Relaxed structures: Cu2TlTe2

One point defect at a time was put into Cu2TlTe2: Tl-on-Te antisite; Tl vacancy; Cu-on-Tl antisite. The perfect cell has 25 atoms. Its lattice was held, and the atoms relaxed.

Cu2TlTe2 (I4/mmm), relaxed in PBEsol (Quantum ESPRESSO):
{"group": "I4/mmm", "cell": {"a": 3.912, "c": 15.312}, "sites": [["Cu", "4d", 0, 0.5, 0.25], ["Te", "4e", 0, 0, 0.3627], ["Tl", "2a", 0, 0, 0]]}

A neutral Tl-on-Te antisite in Cu2TlTe2 (I4/mmm), 25-atom cell, relaxed in PBEsol (Quantum ESPRESSO):
{"group": "I4", "cell": {"a": 8.748, "c": 15.312}, "sites": [["Cu", "4b", 0, 0.5, 0.1491], ["Cu", "8c", 0.0894, 0.2033, 0.6472], ["Cu", "8c", 0.0966, 0.195, 0.1574], ["Te", "2a", 0, 0, 0.7609], ["Te", "8c", 0.102, 0.6945, 0.2654], ["Te", "8c", 0.1213, 0.6944, 0.5379], ["Tl", "2a", 0, 0, 0.0241], ["Tl", "2a", 0, 0, 0.4014], ["Tl", "8c", 0.1017, 0.6966, 0.8961]]}

A neutral Tl vacancy in Cu2TlTe2 (I4/mmm), 25-atom cell, relaxed in PBEsol (Quantum ESPRESSO):
{"group": "I4/m", "cell": {"a": 8.748, "c": 15.312}, "sites": [["Cu", "4d", 0, 0.5, 0.25], ["Cu", "16i", 0.0999, 0.2012, 0.2514], ["Te", "4e", 0, 0, 0.3632], ["Te", "16i", 0.099, 0.7023, 0.138], ["Tl", "8h", 0.1095, 0.6957, 0.5]]}

A neutral Cu-on-Tl antisite in Cu2TlTe2 (I4/mmm), 25-atom cell, relaxed in PBEsol (Quantum ESPRESSO):
25
Lattice="3.9121 -7.8243 0 7.8243 3.9121 0 -5.8682 1.9561 7.6561" pbc="T T T"
Te 1.796 -1.887 2.038
Te 1.803 1.871 2.027
Te 1.886 -5.87 2.108
Te 5.789 -2.011 2.09
Te 5.784 2.023 2.181
Cu 3.767 -1.898 3.738
Cu 5.805 -3.962 3.803
Cu 7.742 -1.941 3.79
Cu 5.787 -0.016 3.803
Cu 3.764 1.923 3.798
Cu 1.808 -3.945 3.855
Cu -0.064 -2.006 3.85
Cu 1.874 0.015 3.863
Cu -2.102 0.058 3.915
Cu -0.081 1.94 3.85
Te 3.828 -3.845 5.472
Te 3.842 -0.002 5.545
Te -0.153 -3.997 5.626
Te -0.079 -0.055 5.563
Te 3.752 3.981 5.615
Tl -2.068 -1.988 7.655
Tl 1.95 -1.959 7.655
Cu -4.174 1.918 7.655
Tl -1.53 2.013 7.655
Tl 1.941 1.986 7.655
